BeZn2SeTe2 (P3m1)

The starting structure is that of ZnTe (F-43m), with 1/3 of the Zn replaced by Be and 1/3 of the Te replaced by Se in one ordered arrangement.

How was it computed?
PBEsol: plane-wave DFT (VASP), gave the structure
HSE06: hybrid DFT (VASP), relaxed for itself
PET-OMAD-S: machine-learned potential, relaxed for itself
r2SCAN: meta-GGA DFT (GPAW), relaxed for itself

Computing times, on virtual CPUs of a shared Intel Xeon server
Method | k-points | One run
PBEsol (VASP) | 7×7×3 | not given
r2SCAN (GPAW) | 7×7×3 | 1.7 min on 2 CPUs
LMBJ (VASP) | 7×7×3 | not given
TPSSh (VASP) | 4×4×2 | not given
HSE06 (VASP) | 4×4×2 | not given
PET-OMAD-S | n/a | under 1 s on 1 CPU
One run is the wall time to compute the 6-atom cell from scratch, at fixed geometry with those k-points, plus any analysis of its bands, orbitals and charges, which differs between methods. Semilocal runs correct the energies, forces and stresses of TPSSh (VASP) and HSE06 (VASP) for a coarse k-mesh, and a single run's time leaves them out.

Spin-orbit coupling is left out of the properties listed below, though the crystal holds Te. The HSE06 k-mesh is coarse, which can put its gap about 0.05 eV off.

What does the calculation predict?
Property | PBEsol | HSE06 | PET-OMAD-S | r2SCAN
Band gap (eV) | 0.85 | 1.83 | n/a | 1.41
Formation energy (eV/atom) | −0.461 | −0.647 | −0.467 | −0.623
Volume per atom (Å³) | 24.10 | 24.74 | 24.12 | 24.47
Bulk modulus (GPa) | 58 | n/a | 55 | 57
Harmonic-mean electron mass (m_e) | 0.121 | 0.161 | n/a | 0.159
Harmonic-mean hole mass (m_e) | 0.24 | 0.28 | n/a | 0.28
Shear modulus (GPa) | 29 | n/a | 28 | 31
Debye temperature from elasticity (K) | 267 | n/a | 263 | 277

In PBEsol the gap is direct; the valence edge is mainly Te p; the conduction edge is mainly Zn s and Se s.

What is known of its stability?
At 0 K, PBEsol finds no imaginary vibration at the zone centre.

Where are the atoms?
The crystal is trigonal, P3m1 (No. 156), with a = 4.086 Å, c = 9.999 Å. Its sites are Be 1c (2/3, 1/3, 0.181); Zn 1b (1/3, 2/3, 0.843), 1a (0, 0, 0.480); Se 1c (2/3, 1/3, 0.402); Te 1a (0, 0, 0.741), 1b (1/3, 2/3, 0.104). Be has 1 Se at 2.21 and 3 Te at 2.48 Å.